Relaxed structures: Ti3Ta4NbC4

The amount of Sc in Ti3Ta4NbC4 was varied, by putting it in place of one Ti atom (site 1 of 3) in cells of 48 and 24 atoms. In each cell the atoms and the lattice relaxed.

Ti3Ta4NbC4 (P3m1), relaxed in HSE06:
{"group": "P3m1", "cell": {"a": 3.081, "c": 19.683}, "sites": [["C", "1a", 0, 0, 0.0017], ["C", "1a", 0, 0, 0.2476], ["C", "1a", 0, 0, 0.5008], ["C", "1a", 0, 0, 0.749], ["Nb", "1b", "1/3", "2/3", 0.4371], ["Ta", "1b", "1/3", "2/3", 0.9378], ["Ta", "1c", "2/3", "1/3", 0.3108], ["Ta", "1c", "2/3", "1/3", 0.5643], ["Ta", "1c", "2/3", "1/3", 0.8129], ["Ti", "1b", "1/3", "2/3", 0.1886], ["Ti", "1b", "1/3", "2/3", 0.6889], ["Ti", "1c", "2/3", "1/3", 0.0606]]}

Sc substituting for Ti (site 1 of 3) in Ti3Ta4NbC4 (P3m1), 8.33% Sc, relaxed in r2SCAN:
{"group": "P3m1", "cell": {"a": 6.195, "c": 19.798}, "sites": [["C", "1b", "1/3", "2/3", 0.0018], ["C", "1b", "1/3", "2/3", 0.2474], ["C", "1b", "1/3", "2/3", 0.4992], ["C", "1b", "1/3", "2/3", 0.7503], ["C", "3d", 0.3333, 0.1666, 0.2474], ["C", "3d", 0.3333, 0.1667, 0.0016], ["C", "3d", 0.3338, 0.1669, 0.4997], ["C", "3d", 0.3404, 0.1702, 0.7525], ["Nb", "1a", 0, 0, 0.4353], ["Nb", "3d", 0.5006, 0.0011, 0.4357], ["Sc", "1a", 0, 0, 0.6854], ["Ta", "1a", 0, 0, 0.9386], ["Ta", "1c", "2/3", "1/3", 0.3099], ["Ta", "1c", "2/3", "1/3", 0.5652], ["Ta", "1c", "2/3", "1/3", 0.816], ["Ta", "3d", 0.1666, 0.3332, 0.8136], ["Ta", "3d", 0.1666, 0.3332, 0.31], ["Ta", "3d", 0.1677, 0.3354, 0.5617], ["Ta", "3d", 0.5, 0, 0.9386], ["Ti", "1a", 0, 0, 0.1878], ["Ti", "1c", "2/3", "1/3", 0.0612], ["Ti", "3d", 0.0001, 0.5, 0.1878], ["Ti", "3d", 0.1666, 0.3332, 0.0612], ["Ti", "3d", 0.5015, 0.0029, 0.6907]]}

Sc substituting for Ti (site 1 of 3) in Ti3Ta4NbC4 (P3m1), 8.33% Sc, relaxed in PBEsol:
{"group": "P3m1", "cell": {"a": 6.154, "c": 19.673}, "sites": [["C", "1b", "1/3", "2/3", 0.0024], ["C", "1b", "1/3", "2/3", 0.2469], ["C", "1b", "1/3", "2/3", 0.4988], ["C", "1b", "1/3", "2/3", 0.75], ["C", "3d", 0.3333, 0.1666, 0.2469], ["C", "3d", 0.3333, 0.1667, 0.0023], ["C", "3d", 0.3338, 0.1669, 0.4996], ["C", "3d", 0.3401, 0.17, 0.7521], ["Nb", "1a", 0, 0, 0.4357], ["Nb", "3d", 0.5005, 0.0011, 0.4359], ["Sc", "1a", 0, 0, 0.6853], ["Ta", "1a", 0, 0, 0.939], ["Ta", "1c", "2/3", "1/3", 0.3097], ["Ta", "1c", "2/3", "1/3", 0.5648], ["Ta", "1c", "2/3", "1/3", 0.8159], ["Ta", "3d", 0.1666, 0.3331, 0.3098], ["Ta", "3d", 0.1666, 0.3332, 0.8135], ["Ta", "3d", 0.1679, 0.3359, 0.5618], ["Ta", "3d", 0.5, 0, 0.939], ["Ti", "1a", 0, 0, 0.1876], ["Ti", "1c", "2/3", "1/3", 0.0615], ["Ti", "3d", 0.0001, 0.5, 0.1876], ["Ti", "3d", 0.1666, 0.3332, 0.0615], ["Ti", "3d", 0.5014, 0.0028, 0.6908]]}

Sc substituting for Ti (site 1 of 3) in Ti3Ta4NbC4 (P3m1), 8.33% Sc, relaxed in HSE06:
{"group": "P3m1", "cell": {"a": 6.173, "c": 19.767}, "sites": [["C", "1b", "1/3", "2/3", 0.0026], ["C", "1b", "1/3", "2/3", 0.247], ["C", "1b", "1/3", "2/3", 0.4989], ["C", "1b", "1/3", "2/3", 0.7495], ["C", "3d", 0.3333, 0.1667, 0.2471], ["C", "3d", 0.3334, 0.1667, 0.0024], ["C", "3d", 0.3339, 0.167, 0.499], ["C", "3d", 0.3411, 0.1705, 0.7522], ["Nb", "1a", 0, 0, 0.4352], ["Nb", "3d", 0.5006, 0.0012, 0.4358], ["Sc", "1a", 0, 0, 0.6857], ["Ta", "1a", 0, 0, 0.9389], ["Ta", "1c", "2/3", "1/3", 0.3098], ["Ta", "1c", "2/3", "1/3", 0.5654], ["Ta", "1c", "2/3", "1/3", 0.8167], ["Ta", "3d", 0.1666, 0.3333, 0.3098], ["Ta", "3d", 0.1669, 0.3337, 0.8135], ["Ta", "3d", 0.1671, 0.3342, 0.5609], ["Ta", "3d", 0.5, 0.0001, 0.9389], ["Ti", "1a", 0, 0, 0.1884], ["Ti", "1c", "2/3", "1/3", 0.0611], ["Ti", "3d", 0.0003, 0.5002, 0.1883], ["Ti", "3d", 0.1667, 0.3334, 0.061], ["Ti", "3d", 0.5026, 0.0053, 0.6912]]}

Sc substituting for Ti (site 1 of 3) in Ti3Ta4NbC4 (P3m1), 16.7% Sc, relaxed in r2SCAN:
24
Lattice="1.5513 -2.6869 0 -3.1026 0 0 0 0 -39.7662" pbc="T T T"
C 0 0 -39.717
Ta -1.551 -0.896 -38.47
Ta 0 -1.791 -36.011
C 0 0 -34.769
Ti -1.551 -0.896 -33.571
Ta 0 -1.791 -31.124
C 0 0 -29.877
Nb -1.551 -0.896 -28.611
Ta 0 -1.791 -26.127
C 0 0 -24.89
Ti -1.551 -0.896 -23.708
Ti 0 -1.791 -21.205
C 0 0 -20.027
Ta -1.551 -0.896 -18.782
Ta 0 -1.791 -16.308
C 0 0 -15.124
Sc -1.551 -0.896 -13.73
Ta 0 -1.791 -11.046
C 0 0 -9.808
Nb -1.551 -0.896 -8.545
Ta 0 -1.791 -6.048
C 0 0 -4.815
Ti -1.551 -0.896 -3.639
Ti 0 -1.791 -1.126

Sc substituting for Ti (site 1 of 3) in Ti3Ta4NbC4 (P3m1), 16.7% Sc, relaxed in PBEsol:
24
Lattice="1.5407 -2.6686 0 -3.0814 0 0 0 0 -39.526" pbc="T T T"
C 0 0 -39.489
Ta -1.541 -0.89 -38.246
Ta 0 -1.779 -35.791
C 0 0 -34.552
Ti -1.541 -0.89 -33.369
Ta 0 -1.779 -30.935
C 0 0 -29.694
Nb -1.541 -0.89 -28.442
Ta 0 -1.779 -25.966
C 0 0 -24.73
Ti -1.541 -0.89 -23.561
Ti 0 -1.779 -21.086
C 0 0 -19.92
Ta -1.541 -0.89 -18.677
Ta 0 -1.779 -16.213
C 0 0 -15.022
Sc -1.541 -0.89 -13.655
Ta 0 -1.779 -10.973
C 0 0 -9.742
Nb -1.541 -0.89 -8.495
Ta 0 -1.779 -6.006
C 0 0 -4.774
Ti -1.541 -0.89 -3.611
Ti 0 -1.779 -1.126

Sc substituting for Ti (site 1 of 3) in Ti3Ta4NbC4 (P3m1), 16.7% Sc, relaxed in HSE06:
24
Lattice="1.5459 -2.6775 0 -3.0917 0 0 0 0 -39.6989" pbc="T T T"
C 0 0 -39.661
Ta -1.546 -0.893 -38.406
Ta 0 -1.785 -35.949
C 0 0 -34.697
Ti -1.546 -0.893 -33.513
Ta 0 -1.785 -31.065
C 0 0 -29.817
Nb -1.546 -0.893 -28.566
Ta 0 -1.785 -26.084
C 0 0 -24.844
Ti -1.546 -0.893 -23.683
Ti 0 -1.785 -21.172
C 0 0 -20.014
Ta -1.546 -0.893 -18.766
Ta 0 -1.785 -16.292
C 0 0 -15.097
Sc -1.546 -0.893 -13.73
Ta 0 -1.785 -11.006
C 0 0 -9.772
Nb -1.546 -0.893 -8.524
Ta 0 -1.785 -6.028
C 0 0 -4.794
Ti -1.546 -0.893 -3.637
Ti 0 -1.785 -1.118
